Relaxed structures: Ag4TeSe5

In Ag4TeSe5, a fraction x of the Se atoms was replaced by S. Every composition used one cell of 10 atoms with 5 of these sites, and the atoms and the lattice relaxed.

Ag4TeSe5 (I4/m), relaxed in WC (GPAW):
{"group": "I4/m", "cell": {"a": 8.705, "c": 5.537}, "sites": [["Ag", "8h", 0.1055, 0.7031, 0.5], ["Se", "2b", 0, 0, 0.5], ["Se", "8h", 0.0953, 0.6937, 0], ["Te", "2a", 0, 0, 0]]}

Ag4TeSe5 (I4/m), relaxed in LAK (VASP):
{"group": "I4/m", "cell": {"a": 9.25, "c": 5.609}, "sites": [["Ag", "8h", 0.1039, 0.7046, 0.5], ["Se", "2b", 0, 0, 0.5], ["Se", "8h", 0.0774, 0.7077, 0], ["Te", "2a", 0, 0, 0]]}

Ag4TeSe3S2 (Cm), relaxed in PBEsol (VASP):
{"group": "Cm", "cell": {"a": 12.127, "b": 5.398, "c": 8.58, "beta": 134.87}, "sites": [["Ag", "2a", 0.1042, 0.5, 0.8128], ["Ag", "2a", 0.2068, 0, 0.6108], ["Ag", "2a", 0.2967, 0.5, 0.4024], ["Ag", "2a", 0.3915, 0, 0.1753], ["S", "2a", 0.0937, 0, 0.7984], ["S", "2a", 0.4966, 0, 0.993], ["Se", "2a", 0.1909, 0.5, 0.5959], ["Se", "2a", 0.3092, 0, 0.4], ["Se", "2a", 0.4079, 0.5, 0.2164], ["Te", "2a", 0.0025, 0, 0.9951]]}

Ag4TeSe2S3 (C2/m), unstable to distortion according to a learned potential, relaxed in PBEsol (VASP):
{"group": "C2/m", "cell": {"a": 12.013, "b": 5.373, "c": 8.486, "beta": 134.86}, "sites": [["Ag", "4i", 0.1097, 0.5, 0.8228], ["Ag", "4i", 0.1987, 0, 0.6011], ["S", "2b", 0, 0.5, 0], ["S", "4i", 0.0932, 0, 0.7959], ["Se", "4i", 0.1888, 0.5, 0.5947], ["Te", "2a", 0, 0, 0]]}

Ag4TeSe2S3 (C2/m), unstable to distortion according to a learned potential, relaxed in WC (GPAW):
{"group": "C2/m", "cell": {"a": 12.032, "b": 5.38, "c": 8.501, "beta": 134.84}, "sites": [["Ag", "4i", 0.1096, 0.5, 0.8226], ["Ag", "4i", 0.1988, 0, 0.6011], ["S", "2b", 0, 0.5, 0], ["S", "4i", 0.0927, 0, 0.7958], ["Se", "4i", 0.1893, 0.5, 0.5955], ["Te", "2a", 0, 0, 0]]}

Ag4TeSe2S3 (C2/m), unstable to distortion according to a learned potential, relaxed in LAK (VASP):
{"group": "C2/m", "cell": {"a": 12.74, "b": 5.434, "c": 9.046, "beta": 134.73}, "sites": [["Ag", "4i", 0.1054, 0.5, 0.8198], ["Ag", "4i", 0.197, 0, 0.5972], ["S", "2b", 0, 0.5, 0], ["S", "4i", 0.0782, 0, 0.796], ["Se", "4i", 0.2028, 0.5, 0.6273], ["Te", "2a", 0, 0, 0]]}

Ag4TeSeS4 (Cm), unstable to distortion according to a learned potential, relaxed in PBEsol (VASP):
{"group": "Cm", "cell": {"a": 11.937, "b": 5.316, "c": 8.446, "beta": 134.92}, "sites": [["Ag", "2a", 0.1115, 0.5, 0.4049], ["Ag", "2a", 0.1972, 0, 0.7949], ["Ag", "2a", 0.2949, 0.5, 0.1916], ["Ag", "2a", 0.3983, 0, 0.6078], ["S", "2a", 0.0892, 0, 0.3889], ["S", "2a", 0.1996, 0.5, 0.791], ["S", "2a", 0.4075, 0.5, 0.6101], ["S", "2a", 0.4977, 0, 0.9962], ["Se", "2a", 0.3104, 0, 0.2181], ["Te", "2a", 0.4936, 0.5, 0.9965]]}

Ag4TeS5 (I4/m), unstable to distortion according to a learned potential, relaxed in PBEsol (VASP):
{"group": "I4/m", "cell": {"a": 8.38, "c": 5.266}, "sites": [["Ag", "8h", 0.1034, 0.7024, 0.5], ["S", "2b", 0, 0, 0.5], ["S", "8h", 0.0908, 0.6998, 0], ["Te", "2a", 0, 0, 0]]}

Ag4TeS5 (I4/m), unstable to distortion according to a learned potential, relaxed in WC (GPAW):
{"group": "I4/m", "cell": {"a": 8.387, "c": 5.282}, "sites": [["Ag", "8h", 0.1032, 0.7024, 0.5], ["S", "2b", 0, 0, 0.5], ["S", "8h", 0.0911, 0.6998, 0], ["Te", "2a", 0, 0, 0]]}

Ag4TeS5 (I4/m), unstable to distortion according to a learned potential, relaxed in LAK (VASP):
{"group": "I4/m", "cell": {"a": 8.92, "c": 5.331}, "sites": [["Ag", "8h", 0.1003, 0.7048, 0.5], ["S", "2b", 0, 0, 0.5], ["S", "8h", 0.0718, 0.7133, 0], ["Te", "2a", 0, 0, 0]]}
